CaY2F8 (C2/m)

This crystal was derived from MgY2F8 (C2/m) by replacing Mg by Ca.

The geometry is from HSE06 (our DFT code, 420 eV cutoff) under symmetry constraints. Values from r2SCAN (our DFT code), the machine-learned potential SevenNet-0 and r2SCAN+D3(BJ) (our DFT code) follow a separate relaxation.

Computing times, on virtual CPUs of a shared AMD EPYC server
Method | k-points | One run
HSE06 (our DFT code) | 5×5×6 | 48 s on 4 CPUs
r2SCAN (our DFT code) | 5×5×6 | 56 s on 1 CPU
r2SCAN+D3(BJ) (our DFT code) | 5×5×6 | 34 s on 1 CPU
SCAN+rVV10 (VASP) | 5×5×6 | not given
B3LYP (our DFT code) | 3×3×4 | 74 s on 1 CPU
HSE06+BSE (VASP) | 3×3×4 | not given
SevenNet-0 | n/a | under 1 s on 1 CPU
One run is the wall time to compute the 11-atom cell from scratch, at fixed geometry with those k-points, plus any analysis of its bands, orbitals and charges, which differs between methods. Semilocal runs correct the energies, forces and stresses of B3LYP (our DFT code) for a coarse k-mesh, and a single run's time leaves them out. The time of a method with +BSE in its name includes its semilocal bands and screening, but not the run whose gap it borrows.

The cell's proportions changed by 23% as it relaxed.

{"space_group": "C2/m (No. 12)", "abc_angstrom": [9.409, 6.976, 5.484], "angles": [90, 104.67, 90], "sites": [["F", "4i", 0.1658, 0, 0.7863], ["F", "4i", 0.4412, 0, 0.262], ["F", "8j", 0.1513, 0.1934, 0.3018], ["Ca", "2a", 0, 0, 0], ["Y", "4i", 0.32, 0, 0.5651]]}

Ca has 6 F at 2.18 to 2.32 Å; Y has 7 F at 2.11 to 2.29 Å.

Property | HSE06 | r2SCAN | SevenNet-0 | r2SCAN+D3(BJ)
Band gap (eV) | 9.24 | 7.85 | n/a | 7.85
Formation energy (eV/atom) | −4.225 | −4.338 | −3.989 | −4.356
Volume per atom (Å³) | 15.83 | 15.50 | 16.20 | 15.23
Mean static permittivity | n/a | n/a | n/a | 7.8
Bulk modulus (GPa) | n/a | n/a | 60 | n/a
Harmonic-mean electron mass (m_e) | n/a | 0.652 | n/a | 0.651

In HSE06 the gap is indirect. Local-orbital LDA in the program SIESTA has no result, as it relaxes the crystal to another structure. Excitons were added by the Bethe-Salpeter equation (HSE06+BSE, in VASP), on PBEsol bands moved rigidly to the gap of HSE06. In tests, such excitons' binding energies lay up to 35% above those of published calculations. The ions are held still. In a polar crystal their screening weakens the real binding, at times severalfold if it is well under 1 eV. The equation's k-mesh and limited bands can put its refractive index 5% off, or 10% near the absorption edge. HSE06's gap is often 1 to 3 eV too narrow in a wide-gap crystal, and about 1 eV in a thin film, which puts the excitons too low by as much, and an index up to 15% too high. In HSE06+BSE, the lowest direct exciton's binding energy is 2.00 eV, the lowest bright exciton's energy is 7.39 eV and the mean refractive index at 589 nm is 1.55. The binding energy counts from the smallest direct gap, and that exciton is dark or weak.

At 0 K, HSE06 finds no imaginary vibration at the zone centre.